Relaxed structures: LaRu2NiGa4

Films of LaRu2NiGa4 with (10-10) faces were cut to different thicknesses. Each has the bulk's composition, and bare surfaces. Indices refer to the conventional cell of the ordered crystal (R-3m). The in-plane lattice was held at the bulk's, and all atoms relaxed.

LaRu2NiGa4 (R-3m), relaxed in PBEsol:
{"group": "R-3m", "cell": {"a": 4.183, "c": 26.228}, "sites": [["Ga", "6c", 0, 0, 0.1319], ["Ga", "6c", 0, 0, 0.4061], ["La", "3a", 0, 0, 0], ["Ni", "3b", 0, 0, 0.5], ["Ru", "6c", 0, 0, 0.2284]]}

The (10-10) surface of LaRu2NiGa4 (R-3m), 3.6 Å film, relaxed in r2SCAN:
24
Lattice="26.6118 0 0 0 4.197 0 0 0 15.415" pbc="T T F"
Ga 6.265 2.098 5.647
Ga 20.169 0 6.232
Ga 2.801 2.098 6.256
Ga 22.447 2.098 6.371
Ga 14.866 2.098 6.465
Ru 20.134 2.098 7.323
Ga 12.184 0 7.458
Ni 4.757 2.098 7.512
Ru 2.83 0 7.631
Ru 10.448 2.098 7.642
La 8.871 0 7.707
Ni 22.176 0 7.707
La 26.561 2.098 7.651
Ru 14.912 0 7.784
Ru 7.293 2.098 7.773
La 17.792 2.098 7.764
Ni 12.984 2.098 7.903
Ga 5.557 0 7.957
Ru 24.219 2.098 8.092
Ga 2.875 2.098 8.95
Ga 21.906 2.098 9.044
Ga 24.184 0 9.183
Ga 14.94 2.098 9.159
Ga 11.477 2.098 9.768

The (10-10) surface of LaRu2NiGa4 (R-3m), 3.6 Å film, relaxed in PBEsol:
24
Lattice="26.2282 0 0 0 4.1828 0 0 0 15.415" pbc="T T F"
Ga 5.796 2.091 5.944
Ga 14.85 2.091 6.161
Ga 19.752 0 6.311
Ga 22.089 2.091 6.343
Ga 2.941 2.091 6.482
Ga 11.944 0 7.182
Ni 12.847 2.091 7.346
Ru 19.85 2.091 7.387
Ru 14.794 0 7.52
La 0.025 2.091 7.602
Ru 10.298 2.091 7.552
La 8.743 0 7.707
Ni 21.857 0 7.707
La 17.46 2.091 7.813
Ru 2.691 0 7.895
Ru 7.187 2.091 7.863
Ru 23.864 2.091 8.028
Ni 4.638 2.091 8.069
Ga 5.541 0 8.233
Ga 14.544 2.091 8.932
Ga 23.961 0 9.104
Ga 21.624 2.091 9.072
Ga 2.636 2.091 9.254
Ga 11.689 2.091 9.471

The (10-10) surface of LaRu2NiGa4 (R-3m), 4.8 Å film, relaxed in r2SCAN:
32
Lattice="26.6118 0 0 0 4.197 0 0 0 16.6225" pbc="T T F"
Ga 24.093 0 6.104
Ga 20.882 2.098 6.195
Ga 2.284 2.098 6.374
La 17.102 2.098 6.722
Ga 12.476 0 6.984
Ni 4.592 2.098 6.994
Ga 13.995 2.098 6.989
Ru 23.207 2.098 6.985
Ga 19.442 0 7.099
Ga 7.122 2.098 7.069
Ni 21.781 0 7.205
Ru 2.924 0 7.405
Ga 5.502 0 7.508
Ru 15.081 0 7.927
Ru 11.562 2.098 8.024
La 9.545 0 8.2
La 25.938 2.098 8.422
Ru 23.92 0 8.599
Ru 20.401 2.098 8.696
Ga 3.368 2.098 9.114
Ru 5.947 2.098 9.217
Ni 13.701 2.098 9.417
Ga 16.04 2.098 9.523
Ga 1.749 0 9.553
Ni 4.279 0 9.628
Ru 12.275 0 9.638
Ga 21.487 0 9.634
Ga 23.007 2.098 9.639
La 18.38 0 9.9
Ga 6.587 0 10.249
Ga 14.6 0 10.427
Ga 11.389 2.098 10.518

The (10-10) surface of LaRu2NiGa4 (R-3m), 4.8 Å film, relaxed in PBEsol:
32
Lattice="26.2282 0 0 0 4.1828 0 0 0 16.6225" pbc="T T F"
Ga 23.783 0 6.114
Ga 20.618 2.091 6.184
Ga 2.221 2.091 6.376
La 16.862 2.091 6.74
Ga 12.274 0 6.949
Ni 4.523 2.091 6.993
Ga 13.791 2.091 7.004
Ru 22.92 2.091 7.036
Ga 19.146 0 7.115
Ga 7.061 2.091 7.062
Ni 21.481 0 7.203
Ru 2.881 0 7.414
Ga 5.457 0 7.518
Ru 14.899 0 7.951
Ru 11.368 2.091 8.008
La 9.375 0 8.203
La 25.596 2.091 8.42
Ru 23.603 0 8.615
Ru 20.072 2.091 8.671
Ga 3.286 2.091 9.104
Ru 5.862 2.091 9.208
Ni 13.49 2.091 9.419
Ga 15.825 2.091 9.507
Ga 1.681 0 9.561
Ni 4.22 0 9.629
Ru 12.051 0 9.586
Ga 21.18 0 9.618
Ga 22.697 2.091 9.673
La 18.109 0 9.883
Ga 6.522 0 10.246
Ga 14.353 0 10.439
Ga 11.188 2.091 10.509

The (10-10) surface of LaRu2NiGa4 (R-3m), 6.0 Å film, relaxed in r2SCAN:
40
Lattice="26.6118 0 0 0 4.197 0 0 0 17.8299" pbc="T T F"
Ga 2.207 2.098 6.442
Ga 6.95 2.098 6.406
Ga 14.316 2.098 6.531
Ru 11.867 2.098 6.562
Ni 4.564 2.098 6.721
Ga 21.267 2.098 6.683
Ru 23.653 2.098 6.684
La 17.535 2.098 6.784
La 9.223 0 7.293
Ru 2.87 0 7.535
Ga 5.427 0 7.472
Ga 12.505 0 7.691
Ru 15.089 0 7.702
Ga 24.441 0 7.778
Ni 21.998 0 7.901
Ga 19.477 0 8.029
Ru 6.233 2.098 8.807
Ga 10.88 2.098 8.77
La 0 2.098 8.915
Ga 3.578 2.098 8.866
Ni 13.306 2.098 8.915
Ru 20.379 2.098 9.023
Ga 23.034 2.098 8.964
Ga 15.732 2.098 9.06
Ga 7.134 0 9.801
Ni 4.614 0 9.929
Ga 2.171 0 10.052
Ru 11.523 0 10.128
Ga 14.107 0 10.139
Ru 23.742 0 10.295
Ga 21.185 0 10.358
La 17.389 0 10.537
La 9.077 2.098 11.046
Ru 2.959 2.098 11.146
Ga 5.345 2.098 11.147
Ni 22.048 2.098 11.109
Ga 12.296 2.098 11.299
Ru 14.745 2.098 11.268
Ga 19.662 2.098 11.424
Ga 24.405 2.098 11.388

The (10-10) surface of LaRu2NiGa4 (R-3m), 6.0 Å film, relaxed in PBEsol:
40
Lattice="26.2282 0 0 0 4.1828 0 0 0 17.8299" pbc="T T F"
Ga 2.119 2.091 6.441
Ga 6.877 2.091 6.372
Ga 14.082 2.091 6.534
Ru 11.619 2.091 6.572
Ni 4.475 2.091 6.701
Ga 20.904 2.091 6.707
Ru 23.3 2.091 6.695
La 17.29 2.091 6.776
La 9.133 0 7.244
Ga 5.351 0 7.441
Ru 2.795 0 7.545
Ga 12.345 0 7.683
Ru 14.931 0 7.701
Ga 24.103 0 7.757
Ni 21.662 0 7.932
Ga 19.141 0 8.084
Ru 6.158 2.091 8.765
Ga 10.689 2.091 8.787
La 0 2.091 8.915
Ga 3.516 2.091 8.852
Ni 13.114 2.091 8.915
Ga 15.539 2.091 9.043
Ga 22.713 2.091 8.978
Ru 20.07 2.091 9.065
Ga 7.087 0 9.746
Ni 4.566 0 9.898
Ga 2.126 0 10.073
Ru 11.298 0 10.129
Ga 13.883 0 10.147
Ru 23.433 0 10.285
Ga 20.877 0 10.389
La 17.095 0 10.586
Ru 2.929 2.091 11.135
Ga 5.324 2.091 11.123
La 8.939 2.091 11.054
Ni 21.753 2.091 11.129
Ga 12.146 2.091 11.296
Ru 14.609 2.091 11.258
Ga 24.11 2.091 11.389
Ga 19.352 2.091 11.458
